Relaxed structures: Sb2Te3

One point defect at a time was put into Sb2Te3: Te vacancy (6-fold site); H interstitial; Cu interstitial. The perfect cell has 35 atoms. Its lattice was held, and the atoms relaxed.

Sb2Te3 (R-3m), relaxed in PBE+D3(BJ) (VASP):
{"group": "R-3m", "cell": {"a": 4.275, "c": 29.82}, "sites": [["Sb", "6c", 0, 0, 0.3987], ["Te", "3a", 0, 0, 0], ["Te", "6c", 0, 0, 0.2108]]}

Sb2Te3 (R-3m), relaxed in LDA (CP2K):
{"group": "R-3m", "cell": {"a": 4.278, "c": 29.684}, "sites": [["Sb", "6c", 0, 0, 0.3987], ["Te", "3a", 0, 0, 0], ["Te", "6c", 0, 0, 0.2112]]}

A neutral Te vacancy (6-fold site) in Sb2Te3 (R-3m), 35-atom cell, relaxed in PBE+D3(BJ) (VASP):
{"group": "R-3", "cell": {"a": 11.309, "c": 29.82}, "sites": [["Sb", "6c", 0, 0, 0.3957], ["Sb", "18f", 0.0431, 0.8234, 0.065], ["Sb", "18f", 0.0526, 0.8129, 0.2683], ["Te", "6c", 0, 0, 0.211], ["Te", "18f", 0.0353, 0.8001, 0.4536], ["Te", "18f", 0.0469, 0.8061, 0.876], ["Te", "18f", 0.0505, 0.8082, 0.6671]]}

A neutral Te vacancy (6-fold site) in Sb2Te3 (R-3m), 35-atom cell, relaxed in LDA (CP2K):
{"group": "R-3", "cell": {"a": 11.317, "c": 29.684}, "sites": [["Sb", "6c", 0, 0, 0.3958], ["Sb", "18f", 0.0448, 0.8196, 0.0659], ["Sb", "18f", 0.0511, 0.8123, 0.2686], ["Te", "6c", 0, 0, 0.2116], ["Te", "18f", 0.0389, 0.8028, 0.4537], ["Te", "18f", 0.0474, 0.8072, 0.8766], ["Te", "18f", 0.0496, 0.8082, 0.667]]}

A neutral H interstitial in Sb2Te3 (R-3m), 35-atom cell, relaxed in PBE+D3(BJ) (VASP):
{"group": "P-1", "cell": {"a": 11.309, "b": 11.309, "c": 11.893, "alpha": 61.61, "beta": 61.61, "gamma": 60.0}, "sites": [["H", "1e", 0.5, 0.5, 0], ["Sb", "2i", 0.0443, 0.679, 0.3042], ["Sb", "2i", 0.1034, 0.5985, 0.7009], ["Sb", "2i", 0.1881, 0.9706, 0.3014], ["Sb", "2i", 0.2328, 0.9052, 0.6838], ["Sb", "2i", 0.3274, 0.2556, 0.3044], ["Sb", "2i", 0.387, 0.1728, 0.6959], ["Sb", "2i", 0.4689, 0.5445, 0.3051], ["Te", "1f", 0.5, 0, 0.5], ["Te", "2i", 0.0032, 0.2144, 0.1332], ["Te", "2i", 0.0664, 0.1499, 0.4961], ["Te", "2i", 0.1384, 0.0701, 0.8634], ["Te", "2i", 0.1466, 0.5044, 0.1303], ["Te", "2i", 0.2159, 0.428, 0.5011], ["Te", "2i", 0.2841, 0.3483, 0.8712], ["Te", "2i", 0.2883, 0.7886, 0.1327], ["Te", "2i", 0.3567, 0.7144, 0.4998], ["Te", "2i", 0.4186, 0.6485, 0.8601], ["Te", "2i", 0.4322, 0.0769, 0.1311]]}

A neutral H interstitial in Sb2Te3 (R-3m), 35-atom cell, relaxed in LDA (CP2K):
{"group": "P-1", "cell": {"a": 11.317, "b": 11.317, "c": 11.857, "alpha": 61.5, "beta": 61.5, "gamma": 60.0}, "sites": [["H", "1e", 0.5, 0.5, 0], ["Sb", "2i", 0.0443, 0.6791, 0.3042], ["Sb", "2i", 0.1039, 0.5988, 0.6999], ["Sb", "2i", 0.1882, 0.9703, 0.3019], ["Sb", "2i", 0.2325, 0.9054, 0.684], ["Sb", "2i", 0.3274, 0.2557, 0.3042], ["Sb", "2i", 0.3867, 0.1728, 0.6958], ["Sb", "2i", 0.4682, 0.5449, 0.3054], ["Te", "1f", 0.5, 0, 0.5], ["Te", "2i", 0.0033, 0.2135, 0.1351], ["Te", "2i", 0.0674, 0.1486, 0.4971], ["Te", "2i", 0.1385, 0.0706, 0.8625], ["Te", "2i", 0.1458, 0.5039, 0.132], ["Te", "2i", 0.2155, 0.4283, 0.5009], ["Te", "2i", 0.2843, 0.3494, 0.8694], ["Te", "2i", 0.288, 0.7884, 0.1338], ["Te", "2i", 0.357, 0.7144, 0.4999], ["Te", "2i", 0.4205, 0.6472, 0.8593], ["Te", "2i", 0.4319, 0.0763, 0.1324]]}

A neutral Cu interstitial in Sb2Te3 (R-3m), 35-atom cell, relaxed in PBE+D3(BJ) (VASP):
{"group": "R-3", "cell": {"a": 11.309, "c": 29.82}, "sites": [["Cu", "3a", 0, 0, 0], ["Sb", "6c", 0, 0, 0.1065], ["Sb", "18f", 0.0438, 0.8075, 0.7681], ["Sb", "18f", 0.0517, 0.8141, 0.5659], ["Te", "3b", 0, 0, 0.5], ["Te", "6c", 0, 0, 0.2892], ["Te", "18f", 0.0469, 0.807, 0.1671], ["Te", "18f", 0.0482, 0.8118, 0.9546], ["Te", "18f", 0.0493, 0.8108, 0.377]]}

A neutral Cu interstitial in Sb2Te3 (R-3m), 35-atom cell, relaxed in LDA (CP2K):
{"group": "R-3", "cell": {"a": 11.317, "c": 29.684}, "sites": [["Cu", "3a", 0, 0, 0], ["Sb", "6c", 0, 0, 0.1072], ["Sb", "18f", 0.0442, 0.8074, 0.7681], ["Sb", "18f", 0.052, 0.8141, 0.566], ["Te", "3b", 0, 0, 0.5], ["Te", "6c", 0, 0, 0.2888], ["Te", "18f", 0.0471, 0.8072, 0.1673], ["Te", "18f", 0.0476, 0.8135, 0.9544], ["Te", "18f", 0.0494, 0.8109, 0.3774]]}
